Crystal record: Al4O3 (P21/m)

Al4O3 was modelled from In4O3 (P21/m; itself made from Tl4O3 by substitution) by replacing In by Al.

How was it computed?
The geometry is from PBE+D3(BJ) (VASP, 520 eV cutoff) under symmetry constraints.

Computing times, on virtual CPUs of a shared server
Method | k-points | One run
PBE+D3(BJ) (VASP) | 5×10×3 | 4.2 min on 1 CPU
r2SCAN+rVV10 (VASP) | 5×10×3 | 4.2 min on 4 CPUs
One run is the wall time to compute the 14-atom cell from scratch, at fixed geometry with those k-points, plus any analysis of its bands, orbitals and charges, which differs between methods.

An atom moved by 1.3 Å as the cell relaxed, so its bonds may not be those that it was built with. The cell's proportions changed by 23% as it relaxed. A machine-learned potential finds that this structure, once disturbed, distorts and gains at least 86 meV per atom. The density of states is a broadened average over interpolated bands, and can be 20% or more from the value at the Fermi level itself.

What does the calculation predict?
Method | Formation energy (eV/atom) | Volume per atom (Å³) | Density of states within 0.4 eV of E_F (states/eV per atom)
PBE+D3(BJ) | −1.877 | 12.16 | 0.11

It has no band gap in PBE+D3(BJ), and the states at the Fermi level are mainly Al s and Al p.

Where are the atoms?
{"space_group": "P21/m (No. 11)", "abc_angstrom": [6.735, 2.832, 9.063], "angles": [90, 99.9, 90], "sites": [["O", "2e", 0.2948, 0.25, 0.4662], ["O", "2e", 0.6056, 0.25, 0.2542], ["O", "2e", 0.0288, 0.25, 0.637], ["Al", "2e", 0.7736, 0.25, 0.4302], ["Al", "2e", 0.1241, 0.25, 0.2865], ["Al", "2e", 0.5048, 0.75, 0.1375], ["Al", "2e", 0.1694, 0.25, 0.016]]}